Relaxed structures: Si2GeC

Hydrostatic pressure was applied to Si2GeC. The atoms and the lattice relaxed at each pressure.

Si2GeC (Cm), at 4 GPa, relaxed in PBEsol (GPAW):
{"group": "Cm", "cell": {"a": 12.454, "b": 3.387, "c": 6.095, "beta": 115.06}, "sites": [["C", "2a", 0.1753, 0.5, 0.3376], ["C", "2a", 0.4449, 0.5, 0.2882], ["Ge", "2a", 0.2004, 0, 0.8656], ["Ge", "2a", 0.428, 0, 0.7721], ["Si", "2a", 0.0006, 0, 0.6279], ["Si", "2a", 0.0019, 0.5, 0.2007], ["Si", "2a", 0.229, 0, 0.5086], ["Si", "2a", 0.2697, 0.5, 0.1494]]}

Si2GeC (Cm), at 8 GPa, relaxed in PBEsol (GPAW):
{"group": "Cm", "cell": {"a": 12.32, "b": 3.342, "c": 6.061, "beta": 114.89}, "sites": [["C", "2a", 0.1742, 0.5, 0.3367], ["C", "2a", 0.4444, 0.5, 0.2882], ["Ge", "2a", 0.2017, 0, 0.8652], ["Ge", "2a", 0.428, 0, 0.7741], ["Si", "2a", 0.0011, 0.5, 0.2007], ["Si", "2a", 0.0016, 0, 0.6276], ["Si", "2a", 0.2292, 0, 0.5062], ["Si", "2a", 0.2697, 0.5, 0.1513]]}

Si2GeC (Cm), at 16 GPa, relaxed in PBEsol (GPAW):
{"group": "Cm", "cell": {"a": 12.065, "b": 3.274, "c": 5.981, "beta": 114.3}, "sites": [["C", "2a", 0.1724, 0.5, 0.3345], ["C", "2a", 0.4437, 0.5, 0.2893], ["Ge", "2a", 0.2038, 0, 0.8635], ["Ge", "2a", 0.4276, 0, 0.7791], ["Si", "2a", 0, 0.5, 0.2025], ["Si", "2a", 0.0028, 0, 0.6281], ["Si", "2a", 0.2298, 0, 0.4999], ["Si", "2a", 0.27, 0.5, 0.153]]}
